Relaxed structures: OsSnS

Films of OsSnS with (100) faces were cut to different thicknesses. Each has the bulk's composition, and bare surfaces. Indices refer to the conventional cell of the ordered crystal (Pmn21). The in-plane lattice was held at the bulk's, and all atoms relaxed.

OsSnS (Pmn21), relaxed in PBEsol (VASP):
{"group": "Pmn2_1", "cell": {"a": 3.056, "b": 5.607, "c": 6.263}, "sites": [["Os", "2a", 0, 0.7023, 0.9993], ["S", "2a", 0, 0.569, 0.6377], ["Sn", "2a", 0, 0.926, 0.363]]}

The (100) surface of OsSnS (Pmn21), 4.6 Å film, relaxed in PBEsol (VASP):
9
Lattice="5.6065 0 0 0 6.2634 0 0 0 16.0556" pbc="T T F"
S 3.217 5.331 6.36
Sn 5.26 0.894 6.464
Os 3.88 3.246 6.801
S 2.302 2.141 8.028
Sn 0.455 3.985 8.028
Os 1.666 6.247 8.028
Os 3.88 3.246 9.254
Sn 5.26 0.894 9.592
S 3.217 5.331 9.696

The (100) surface of OsSnS (Pmn21), 6.1 Å film, relaxed in PBEsol (VASP):
12
Lattice="5.6065 0 0 0 6.2634 0 0 0 17.5835" pbc="T T F"
S 3.041 5.26 6.427
Sn 5.244 0.959 6.582
Os 3.908 3.224 6.684
Sn 0.408 3.986 7.892
Os 1.689 0.015 8.048
S 2.386 2.214 7.98
Os 3.918 3.147 9.536
S 3.221 5.346 9.604
Sn 5.198 0.854 9.691
Os 1.699 0.092 10.9
Sn 0.363 4.091 11.001
S 2.565 2.129 11.157

The (100) surface of OsSnS (Pmn21), 7.6 Å film, relaxed in PBEsol (VASP):
15
Lattice="5.6065 0 0 0 6.2634 0 0 0 19.1113" pbc="T T F"
S 3.062 5.25 6.439
Sn 5.293 0.99 6.503
Os 3.957 3.23 6.696
S 2.418 2.223 7.981
Sn 0.424 3.983 7.997
Os 1.676 0.024 8.06
Sn 5.193 0.826 9.556
Os 3.887 3.107 9.556
S 3.221 5.376 9.556
Os 1.676 0.024 11.051
S 2.418 2.223 11.13
Sn 0.424 3.983 11.114
Os 3.957 3.23 12.416
Sn 5.293 0.99 12.608
S 3.062 5.25 12.672
